Relaxed structures: YMn3Nb3Ge6

Biaxial strain was applied to YMn3Nb3Ge6 in the (0001) plane. Positive strain is tensile. Indices refer to the conventional cell of the ordered crystal (P6mm). The atoms and the rest of the lattice relaxed, so that the only stress is the imposed one.

YMn3Nb3Ge6 (P6mm), -1.6% biaxial strain in the (0001) plane, spin-polarized, relaxed in PBEsol:
{"group": "P6mm", "cell": {"a": 5.295, "c": 8.412}, "sites": [["Ge", "1a", 0, 0, 0.3467], ["Ge", "1a", 0, 0, 0.6538], ["Ge", "2b", "1/3", "2/3", 0.522], ["Ge", "2b", "1/3", "2/3", 0.9817], ["Mn", "3c", 0, 0.5, 0.7491], ["Nb", "3c", 0, 0.5, 0.2507], ["Y", "1a", 0, 0, 0.9928]]}

YMn3Nb3Ge6 (P6mm), -0.8% biaxial strain in the (0001) plane, spin-polarized, relaxed in PBEsol:
{"group": "P6mm", "cell": {"a": 5.338, "c": 8.376}, "sites": [["Ge", "1a", 0, 0, 0.3451], ["Ge", "1a", 0, 0, 0.6528], ["Ge", "2b", "1/3", "2/3", 0.522], ["Ge", "2b", "1/3", "2/3", 0.982], ["Mn", "3c", 0, 0.5, 0.7492], ["Nb", "3c", 0, 0.5, 0.2512], ["Y", "1a", 0, 0, 0.9929]]}

YMn3Nb3Ge6 (P6mm), +0.8% biaxial strain in the (0001) plane, spin-polarized, relaxed in PBEsol:
{"group": "P6mm", "cell": {"a": 5.424, "c": 8.304}, "sites": [["Ge", "1a", 0, 0, 0.3426], ["Ge", "1a", 0, 0, 0.6509], ["Ge", "2b", "1/3", "2/3", 0.5221], ["Ge", "2b", "1/3", "2/3", 0.9827], ["Mn", "3c", 0, 0.5, 0.7493], ["Nb", "3c", 0, 0.5, 0.2521], ["Y", "1a", 0, 0, 0.9927]]}

YMn3Nb3Ge6 (P6mm), +1.6% biaxial strain in the (0001) plane, spin-polarized, relaxed in PBEsol:
{"group": "P6mm", "cell": {"a": 5.467, "c": 8.269}, "sites": [["Ge", "1a", 0, 0, 0.3415], ["Ge", "1a", 0, 0, 0.65], ["Ge", "2b", "1/3", "2/3", 0.5221], ["Ge", "2b", "1/3", "2/3", 0.983], ["Mn", "3c", 0, 0.5, 0.7493], ["Nb", "3c", 0, 0.5, 0.2526], ["Y", "1a", 0, 0, 0.9925]]}

YMn3Nb3Ge6 (P6mm), +1.6% biaxial strain in the (0001) plane, other dimensions held, spin-polarized, relaxed in PBEsol:
{"group": "P6mm", "cell": {"a": 5.467, "c": 8.339}, "sites": [["Ge", "1a", 0, 0, 0.3415], ["Ge", "1a", 0, 0, 0.6504], ["Ge", "2b", "1/3", "2/3", 0.5221], ["Ge", "2b", "1/3", "2/3", 0.9831], ["Mn", "3c", 0, 0.5, 0.7493], ["Nb", "3c", 0, 0.5, 0.2524], ["Y", "1a", 0, 0, 0.9927]]}
